Computed properties of AgNaClBr (P3m1)

This crystal was modelled from AgCuClBr (P3m1; itself made from CuCl by substitution) by replacing Cu by Na.

VASP relaxed the cell in PBEsol, with PBE PAW potentials (Na_pv, Cl, Br, Ag), a 520 eV cutoff, Gaussian smearing of 0.1 eV. A copy was also relaxed with the machine-learned potential PET-OMat-S.

Computing times, on virtual CPUs of a shared server
Method | k-points | One run
PBEsol (VASP) | 11×11×6 | 4 min on 1 CPU
PET-OMat-S | n/a | under 1 s on 1 CPU
One run is the wall time to compute the 4-atom cell from scratch, at fixed geometry with those k-points, plus any analysis of its bands, orbitals and charges, which differs between methods.

The formation energy's elemental references include the Br2 molecule.

The crystal is trigonal (P3m1). Its primitive cell in extended XYZ format, in Å:
4
Lattice="4.3449 0 0 -2.1724 3.7628 0 0 0 7.1293" pbc="T T T"
Cl 2.172 1.254 7.019
Na 2.172 1.254 2.557
Br 0 0 3.69
Ag 0 0 6.339

Na has 3 Br at 2.75 and 1 Cl at 2.67 Å; Ag has 1 Br at 2.65 and 3 Cl at 2.60 Å.

Property | PBEsol | PET-OMat-S
Band gap (eV) | 1.90 | n/a
Formation energy (eV/atom) | −0.991 | −1.117
Volume per atom (Å³) | 29.14 | 31.20
Bulk modulus (GPa) | n/a | 20
Harmonic-mean electron mass (m_e) | 0.336 | n/a

In PBEsol the gap is direct; the valence edge is mainly Ag d and Cl p; the conduction edge is mainly Ag s and Cl s.

At 0 K, PET-OMat-S finds no imaginary vibration in a supercell of 16 atoms.